Relaxed structures: In2Ga2S3Se

In In2Ga2S3Se, one In atom in 8 (next to 1 Ga, 2 S and 1 Se) was replaced by Cd or Pb. All runs used one cell of 32 atoms, in which the atoms and the lattice relaxed.

Cd substituting for In (next to 1 Ga, 2 S and 1 Se) in In2Ga2S3Se (Pm), 1 in 8, relaxed in PBE (GPAW):
32
Lattice="-5.6644 7.788 -0.0351 -5.6644 -7.788 -0.0351 -5.583 0 9.8026" pbc="T T T"
Ga -5.085 -3.887 1.287
Ga -10.75 -0.007 1.252
Ga -5.083 -0.01 1.288
Ga -5.083 3.904 1.288
S -9.423 -1.944 1.704
S -3.759 -1.95 1.739
S -9.444 1.947 1.682
S -3.76 1.947 1.701
S -6.58 -3.897 3.138
S -12.244 0.003 3.103
S -6.571 0.003 3.144
S -6.571 3.891 3.144
Ga -7.922 -5.841 3.508
Ga -7.902 -1.941 3.533
Ga -7.939 1.947 3.547
Ga -7.902 5.835 3.533
In -8.84 -5.841 6.011
In -8.882 -1.925 6.011
Cd -8.963 1.947 6.002
In -8.882 5.819 6.011
S -10.445 -3.904 6.339
S -10.538 -0.052 6.299
S -10.538 3.946 6.299
S -4.781 0.01 6.374
Se -13.324 1.947 8.35
Se -7.65 1.947 8.326
Se -13.369 -1.96 8.353
Se -7.704 -1.934 8.388
In -11.593 -3.904 8.591
In -11.569 -0.028 8.574
In -5.928 0.01 8.626
In -11.569 3.922 8.574

Pb substituting for In (next to 1 Ga, 2 S and 1 Se) in In2Ga2S3Se (Pm), 1 in 8, spin-polarized, relaxed in PBE (GPAW):
32
Lattice="-4.8484 7.7908 -0.0541 -4.8484 -7.7908 -0.0541 -4.7431 0 10.4167" pbc="T T T"
Ga -9.089 -0.044 1.247
Ga -4.241 -3.851 1.301
Ga -4.237 -0.021 1.317
Ga -4.237 3.916 1.317
S -7.728 1.948 1.45
S -7.665 -1.958 1.627
S -2.816 -1.938 1.681
S -2.894 1.948 1.767
S -10.1 0.007 3.397
S -5.297 -0.024 3.433
S -5.297 3.919 3.433
S -5.251 -3.903 3.451
Ga -6.733 1.948 3.568
Ga -6.647 -5.843 3.804
Ga -6.67 -1.97 3.778
Ga -6.67 5.866 3.778
In -7.68 -5.843 6.274
In -7.734 -1.967 6.255
In -7.734 5.863 6.255
Pb -7.44 1.948 6.391
S -9.34 -3.925 6.734
S -9.297 -0.001 6.739
S -9.297 3.896 6.739
S -4.491 0.03 6.788
Se -6.942 -1.961 8.818
Se -11.791 -1.934 8.764
Se -11.76 1.948 8.762
Se -6.903 1.948 9.148
In -9.976 -3.851 9.225
In -9.978 -0.01 9.208
In -9.978 3.906 9.208
In -5.128 -0.044 9.279
